Computed properties of Zr2MoC2N (P-3m1)

This crystal was built from Zr2NbC2N (P-3m1; itself made from ZrC by substitution) by replacing Nb by Mo.

Method
The geometry is from r2SCAN (our DFT code, 500 eV cutoff) under symmetry constraints. Values from PBEsol (our DFT code) follow a separate relaxation.

Computing times, on virtual CPUs of a shared AMD EPYC server
Method | k-points | One run
r2SCAN (our DFT code) | 13×13×5 | 30 s on 1 CPU
PBEsol (our DFT code) | 13×13×5 | 22 s on 1 CPU
MS2 (VASP) | 13×13×5 | not given
OFR2 (VASP) | 13×13×5 | not given
HSE06 (our DFT code) | 11×11×4 | 38 s on 4 CPUs
PBEsol+DMFT (w2dynamics) | 18×18×6 | not given
One run is the wall time to compute the 6-atom cell from scratch, at fixed geometry with those k-points, plus any analysis of its bands, orbitals and charges, which differs between methods. DMFT's k-points and times are for primitive cells, which can have fewer atoms, and one run covers its bands and all the iterations of its loop.

The formation energy's elemental references include diamond-cubic C. The plasma energy is the unscreened one, from the bands' slopes on the Fermi surface, which was sampled on a fine grid of its own, and not on the k-mesh. It is not the plasmon's energy, which is shifted by transitions between bands. Among metals that have been measured, Drude fits to optical data mostly come within 10% of such values for simple and noble metals. They are up to about 40% lower for transition metals and their compounds, and lower still for strongly correlated ones. The mean over directions is a root mean square, and can be far from the value in any one direction: here the values in the basal plane and along c differ by a factor of up to 1.7. The product ρλ of resistivity and mean free path follows from the Fermi surface alone, which was sampled on a fine grid of its own, and not on the k-mesh. It assumes one mean free path λ for all electrons, and gives neither ρ nor λ by itself. The smaller it is, the less resistivity a thin film's or wire's surfaces add. As a guide to real films it is rough: among metals that have been measured, fits to resistivity against thickness match it for some, and are larger for most, at times tenfold. The mean over directions is a harmonic one, and can be far from the value in any one direction: here the values in the basal plane and along c differ by a factor of up to 2.4.

Structure
The crystal is trigonal (P-3m1). Its primitive cell in POSCAR format:
Zr2MoC2N
1.0
3.2395 0 0
-1.6197 2.8055 0
0 0 7.7669
C N Zr Mo
2 1 2 1
Direct
0.6667 0.3333 0.1576
0.3333 0.6667 0.8424
0 0 0.5
0.6667 0.3333 0.6819
0.3333 0.6667 0.3181
0 0 0

Properties
Property | Method and value
Formation energy (eV/atom) | r2SCAN gives −1.038, PBEsol gives −0.987
Volume per atom (Å³) | r2SCAN gives 11.76, PBEsol gives 11.48
Drude plasma energy (mean over directions), in eV | r2SCAN gives 3.63, PBEsol gives 4.03
Resistivity times mean free path, ρλ (mean over directions), in 10⁻¹⁶ Ω m² | r2SCAN gives 16.5, PBEsol gives 14.1

It has no band gap in r2SCAN, and the states at the Fermi level are mainly Mo d and Zr d. It has none in HSE06 either. Dynamical mean-field theory (PBEsol+DMFT in w2dynamics; U = 3.7 eV and J = 0.53 eV on Mo d; a static U of 6 eV on N p) describes the paramagnet at 600 K. Such results depend on U and J, and some true Mott insulators stay metals. The paramagnet is a Fermi liquid. It has a mass enhancement of 1.1 and no large unscreened d moment.

Stability
At 0 K, PBEsol finds no imaginary vibration at the zone centre, though the machine-learned potential PET-OMAD-S finds it unstable, with imaginary vibration in a supercell of 24 atoms (down to 161i cm⁻¹).